Relaxed structures: Al3BN4

In Al3BN4, one Al atom in 18 (site 2 of 2) was replaced by Si, Fe or Zn. All runs used one cell of 48 atoms, in which the atoms and the lattice relaxed.

Fe substituting for Al (site 2 of 2) in Al3BN4 (Cmc21), 1 in 18, spin-polarized, relaxed in r2SCAN:
48
Lattice="-3.0082 5.1717 4.733 -3.0083 -5.1719 4.7332 6.0161 0 4.7329" pbc="T T T"
Al 0.001 -0.87 2.364
N 0.003 0.876 2.845
N -1.661 -1.646 2.86
Al -2.998 -4.313 4.736
Al -1.553 -1.69 4.745
Al 1.555 -1.687 4.747
B 3.035 0.818 4.739
Al -1.468 3.478 4.748
Fe 0 0.915 4.765
N -1.339 -3.529 5.223
N -1.752 1.659 5.246
N 1.751 1.66 5.243
N 0 -0.907 5.259
N -3.009 4.294 5.25
N -3.015 -0.691 5.465
N 3.016 -0.687 5.463
Al -1.453 -3.48 7.113
Al 1.469 -3.482 7.113
Al 0 -0.863 7.104
B -3.013 -0.819 7.103
B 3.01 -0.814 7.102
Al -4.477 1.688 7.113
Al -1.555 1.69 7.125
Al 1.549 1.69 7.124
Al 4.466 1.69 7.111
B 0.003 4.357 7.102
N -4.358 -1.649 7.594
N -1.663 -1.647 7.595
N 1.663 -1.645 7.591
N -0.003 0.878 7.61
N -1.344 3.527 7.594
N 1.346 3.526 7.592
N 0.007 -4.486 7.826
N -3.014 0.681 7.83
N 3.006 0.682 7.831
Al -1.543 -1.692 9.483
Al 1.542 -1.693 9.481
B -3.012 0.815 9.467
B 2.984 0.815 9.475
Al -0.01 0.861 9.461
Al 1.465 3.479 9.482
N 1.367 -3.527 9.955
N 0.001 -0.873 9.981
N -1.663 1.643 9.955
N 1.636 1.643 9.956
N -3.009 -0.692 10.196
Al -0.002 -0.863 11.829
N 0 0.873 12.353

Fe substituting for Al (site 2 of 2) in Al3BN4 (Cmc21), 1 in 18, spin-polarized, relaxed in PBE:
48
Lattice="-3.029 5.2029 4.7617 -3.0291 -5.2026 4.7614 6.0577 0.0002 4.7613" pbc="T T T"
Al 0.002 -0.878 2.38
N -1.68 -1.651 2.875
N 0.003 0.883 2.861
Al -3.017 -4.337 4.766
Al -1.566 -1.695 4.774
Al 1.568 -1.693 4.774
B 3.057 0.818 4.768
Fe -0.001 0.933 4.789
Al -1.471 3.495 4.778
N -1.34 -3.551 5.252
N 0 -0.899 5.282
N -1.772 1.659 5.272
N 1.77 1.661 5.269
N -3.028 4.316 5.279
N -3.038 -0.689 5.503
N 3.038 -0.685 5.501
Al 0 -0.865 7.145
B -3.035 -0.821 7.147
B 3.03 -0.816 7.145
B 0.004 4.386 7.146
Al -1.459 -3.5 7.157
Al 1.477 -3.501 7.157
Al -4.504 1.699 7.158
Al -1.565 1.698 7.166
Al 1.558 1.699 7.164
Al 4.493 1.7 7.156
N -4.38 -1.655 7.637
N -1.681 -1.651 7.635
N 1.681 -1.649 7.633
N -1.345 3.552 7.635
N 1.347 3.551 7.634
N -0.004 0.885 7.662
N 0.008 -4.521 7.879
N -3.034 0.678 7.883
N 3.025 0.679 7.883
Al -1.559 -1.706 9.539
Al 1.553 -1.704 9.538
B -3.031 0.819 9.526
B 3.002 0.815 9.532
Al -0.012 0.868 9.524
Al 1.474 3.498 9.539
N 1.369 -3.554 10.012
N -0.002 -0.882 10.04
N 1.655 1.647 10.014
N -1.684 1.652 10.014
N -3.029 -0.687 10.263
Al -0.002 -0.87 11.902
N 0.001 0.88 12.425

Zn substituting for Al (site 2 of 2) in Al3BN4 (Cmc21), 1 in 18, spin-polarized, relaxed in r2SCAN:
48
Lattice="-3.0165 5.1475 4.7264 -3.014 -5.1686 4.7511 6.0292 -0.0127 4.7379" pbc="T T T"
Al 0.003 -0.869 2.379
N 0.005 0.894 2.781
N -1.663 -1.642 2.872
B 3.042 0.805 4.738
Zn -0.006 0.913 4.742
Al -1.472 3.454 4.74
Al -3.001 -4.308 4.767
Al -1.553 -1.677 4.758
Al 1.557 -1.685 4.759
N -1.328 -3.527 5.23
N -1.789 1.64 5.246
N 1.784 1.637 5.24
N 0.004 -0.933 5.289
N -3.017 4.264 5.25
N -3.026 -0.703 5.479
N 3.027 -0.704 5.471
Al -1.449 -3.484 7.121
Al 1.476 -3.491 7.136
Al 0.002 -0.881 7.114
B -3.021 -0.831 7.117
B 3.018 -0.829 7.118
Al -4.489 1.668 7.127
Al -1.558 1.656 7.123
Al 1.549 1.651 7.122
Al 4.471 1.668 7.109
B 0 4.325 7.1
N -4.372 -1.657 7.608
N -1.668 -1.655 7.612
N 1.671 -1.657 7.613
N -0.005 0.859 7.626
N -1.349 3.498 7.593
N 1.349 3.492 7.59
N 0.01 -4.497 7.841
N -3.021 0.662 7.84
N 3.011 0.661 7.838
Al -1.55 -1.712 9.49
Al 1.546 -1.709 9.498
B -3.016 0.798 9.474
Al -0.015 0.838 9.472
B 2.985 0.796 9.487
Al 1.465 3.443 9.485
N 1.365 -3.541 9.969
N -0.004 -0.899 9.999
N -1.668 1.614 9.969
N 1.632 1.611 9.973
N -3.017 -0.725 10.21
Al -0.004 -0.89 11.848
N 0 0.843 12.378

Zn substituting for Al (site 2 of 2) in Al3BN4 (Cmc21), 1 in 18, spin-polarized, relaxed in PBE:
48
Lattice="-3.0376 5.1847 4.7558 -3.0363 -5.2028 4.7765 6.0728 -0.0102 4.7655" pbc="T T T"
Al 0.003 -0.879 2.393
N 0.004 0.899 2.784
N -1.684 -1.649 2.884
Al -3.023 -4.336 4.797
Al -1.567 -1.688 4.785
Al 1.571 -1.696 4.786
B 3.062 0.813 4.769
Zn -0.005 0.925 4.768
Al -1.478 3.478 4.771
N -1.329 -3.556 5.256
N 0.003 -0.943 5.311
N -1.811 1.653 5.276
N 1.806 1.652 5.269
N -3.038 4.292 5.279
N -3.048 -0.699 5.515
N 3.047 -0.698 5.508
B 0.001 4.359 7.145
Al -1.457 -3.505 7.164
Al 1.484 -3.512 7.178
Al 0.002 -0.884 7.151
B -3.042 -0.833 7.161
B 3.038 -0.83 7.16
Al -4.519 1.681 7.17
Al -1.571 1.67 7.163
Al 1.562 1.667 7.16
Al 4.499 1.683 7.152
N -4.395 -1.662 7.649
N -1.348 3.529 7.635
N 1.35 3.525 7.633
N -1.688 -1.659 7.652
N 1.69 -1.661 7.652
N -0.005 0.869 7.669
N 0.009 -4.531 7.891
N -3.042 0.662 7.891
N 3.031 0.663 7.89
Al -1.561 -1.722 9.547
B -3.036 0.803 9.533
Al -0.015 0.849 9.528
B 3.006 0.804 9.544
Al 1.472 3.47 9.543
Al 1.559 -1.716 9.553
N 1.368 -3.565 10.022
N -1.687 1.623 10.026
N 1.65 1.622 10.029
N -0.003 -0.901 10.056
N -3.038 -0.717 10.274
Al -0.004 -0.893 11.92
N 0 0.855 12.45
